Relaxed structures: MgTi2O4

In MgTi2O4, one Ti atom in 8 was replaced by Mn, Cd or Pb. All runs used one cell of 28 atoms, in which the atoms and the lattice relaxed.

MgTi2O4 (I41/amd), spin-polarized, relaxed in r2SCAN (our DFT code):
{"group": "I4_1/amd", "origin": 2, "cell": {"a": 5.999, "c": 8.48}, "sites": [["Mg", "4a", 0, 0.25, 0.875], ["O", "16h", 0, 0.0164, 0.2579], ["Ti", "8d", 0, 0, 0.5]]}

MgTi2O4 (I41/amd), spin-polarized, relaxed in PBEsol (our DFT code) (doubtful):
{"group": "I4_1/amd", "origin": 2, "cell": {"a": 5.959, "c": 8.426}, "sites": [["Mg", "4a", 0, 0.25, 0.875], ["O", "16h", 0, 0.0169, 0.2585], ["Ti", "8d", 0, 0, 0.5]]}

Mn substituting for Ti in MgTi2O4 (I41/amd), 1 in 8, spin-polarized, relaxed in r2SCAN (our DFT code):
{"group": "P2/m", "cell": {"a": 6.072, "b": 5.971, "c": 8.498, "beta": 91.42}, "sites": [["Mg", "2m", 0.2475, 0, 0.8804], ["Mg", "2n", 0.246, 0.5, 0.6279], ["Mn", "1c", 0, 0, 0.5], ["O", "2m", 0.0242, 0, 0.2448], ["O", "2m", 0.4946, 0, 0.2535], ["O", "2n", 0.0238, 0.5, 0.241], ["O", "2n", 0.4825, 0.5, 0.2344], ["O", "4o", 0.2488, 0.2706, 0.0121], ["O", "4o", 0.2607, 0.2395, 0.4863], ["Ti", "1b", 0, 0.5, 0], ["Ti", "1e", 0.5, 0.5, 0], ["Ti", "1g", 0.5, 0, 0.5], ["Ti", "4o", 0.2546, 0.2387, 0.2538]]}

Mn substituting for Ti in MgTi2O4 (I41/amd), 1 in 8, spin-polarized, relaxed in PBEsol (our DFT code) (doubtful):
{"group": "P2/m", "cell": {"a": 5.999, "b": 5.949, "c": 8.461, "beta": 91.28}, "sites": [["Mg", "2m", 0.2484, 0, 0.8737], ["Mg", "2n", 0.2478, 0.5, 0.6213], ["Mn", "1c", 0, 0, 0.5], ["O", "2m", 0.0312, 0, 0.2467], ["O", "2m", 0.487, 0, 0.2589], ["O", "2n", 0.0181, 0.5, 0.2437], ["O", "2n", 0.4856, 0.5, 0.2384], ["O", "4o", 0.2524, 0.269, 0.0072], ["O", "4o", 0.2616, 0.2354, 0.4844], ["Ti", "1b", 0, 0.5, 0], ["Ti", "1e", 0.5, 0.5, 0], ["Ti", "1g", 0.5, 0, 0.5], ["Ti", "4o", 0.2524, 0.2514, 0.2471]]}

Cd substituting for Ti in MgTi2O4 (I41/amd), 1 in 8, spin-polarized, relaxed in r2SCAN (our DFT code):
{"group": "P2/m", "cell": {"a": 6.126, "b": 5.96, "c": 8.563, "beta": 91.26}, "sites": [["Cd", "1c", 0, 0, 0.5], ["Mg", "2m", 0.2468, 0, 0.8736], ["Mg", "2n", 0.2517, 0.5, 0.6215], ["O", "2m", 0.0395, 0, 0.2343], ["O", "2m", 0.4871, 0, 0.2575], ["O", "2n", 0.0147, 0.5, 0.2468], ["O", "2n", 0.4919, 0.5, 0.2381], ["O", "4o", 0.2533, 0.2718, 0.0071], ["O", "4o", 0.2753, 0.2456, 0.4785], ["Ti", "1b", 0, 0.5, 0], ["Ti", "1e", 0.5, 0.5, 0], ["Ti", "1g", 0.5, 0, 0.5], ["Ti", "4o", 0.2545, 0.2602, 0.2446]]}

Cd substituting for Ti in MgTi2O4 (I41/amd), 1 in 8, spin-polarized, relaxed in PBEsol (our DFT code) (doubtful):
{"group": "P2/m", "cell": {"a": 6.074, "b": 5.953, "c": 8.492, "beta": 92.47}, "sites": [["Cd", "1c", 0, 0, 0.5], ["Mg", "2m", 0.2521, 0, 0.8707], ["Mg", "2n", 0.2519, 0.5, 0.6191], ["O", "2m", 0.0385, 0, 0.2337], ["O", "2m", 0.4873, 0, 0.2622], ["O", "2n", 0.0143, 0.5, 0.2504], ["O", "2n", 0.4862, 0.5, 0.2363], ["O", "4o", 0.2552, 0.2688, 0.0028], ["O", "4o", 0.2771, 0.2415, 0.4793], ["Ti", "1b", 0, 0.5, 0], ["Ti", "1e", 0.5, 0.5, 0], ["Ti", "1g", 0.5, 0, 0.5], ["Ti", "4o", 0.25, 0.2592, 0.2381]]}

Pb substituting for Ti in MgTi2O4 (I41/amd), 1 in 8, spin-polarized, relaxed in r2SCAN (VASP):
{"group": "P2/m", "cell": {"a": 6.199, "b": 5.991, "c": 8.687, "beta": 92.34}, "sites": [["Mg", "2m", 0.248, 0, 0.8766], ["Mg", "2n", 0.257, 0.5, 0.6191], ["O", "2m", 0.0479, 0, 0.2211], ["O", "2m", 0.49, 0, 0.2566], ["O", "2n", 0.015, 0.5, 0.2479], ["O", "2n", 0.4961, 0.5, 0.2324], ["O", "4o", 0.2566, 0.2734, 0.0054], ["O", "4o", 0.2883, 0.2577, 0.4667], ["Pb", "1c", 0, 0, 0.5], ["Ti", "1b", 0, 0.5, 0], ["Ti", "1e", 0.5, 0.5, 0], ["Ti", "1g", 0.5, 0, 0.5], ["Ti", "4o", 0.2574, 0.2625, 0.2399]]}

Pb substituting for Ti in MgTi2O4 (I41/amd), 1 in 8, spin-polarized, relaxed in PBEsol (our DFT code) (doubtful):
{"group": "P2/m", "cell": {"a": 6.212, "b": 5.943, "c": 8.548, "beta": 94.16}, "sites": [["Mg", "2m", 0.2507, 0, 0.8732], ["Mg", "2n", 0.2523, 0.5, 0.6203], ["O", "2m", 0.0489, 0, 0.2202], ["O", "2m", 0.4957, 0, 0.262], ["O", "2n", 0.0179, 0.5, 0.2517], ["O", "2n", 0.4892, 0.5, 0.2315], ["O", "4o", 0.2574, 0.2739, 0.0007], ["O", "4o", 0.2894, 0.2499, 0.4721], ["Pb", "1c", 0, 0, 0.5], ["Ti", "1b", 0, 0.5, 0], ["Ti", "1e", 0.5, 0.5, 0], ["Ti", "1g", 0.5, 0, 0.5], ["Ti", "4o", 0.2554, 0.26, 0.2357]]}

Pb substituting for Ti in MgTi2O4 (I41/amd), 1 in 8, spin-polarized, relaxed in HSE06 (our DFT code):
{"group": "P2/m", "cell": {"a": 6.186, "b": 5.972, "c": 8.713, "beta": 92.57}, "sites": [["Mg", "2m", 0.2507, 0, 0.8779], ["Mg", "2n", 0.2606, 0.5, 0.6176], ["O", "2m", 0.047, 0, 0.2227], ["O", "2m", 0.4866, 0, 0.2584], ["O", "2n", 0.0161, 0.5, 0.2507], ["O", "2n", 0.4908, 0.5, 0.2335], ["O", "4o", 0.2584, 0.2706, 0.0104], ["O", "4o", 0.2874, 0.2578, 0.4641], ["Pb", "1c", 0, 0, 0.5], ["Ti", "1b", 0, 0.5, 0], ["Ti", "1e", 0.5, 0.5, 0], ["Ti", "1g", 0.5, 0, 0.5], ["Ti", "4o", 0.254, 0.2638, 0.2405]]}
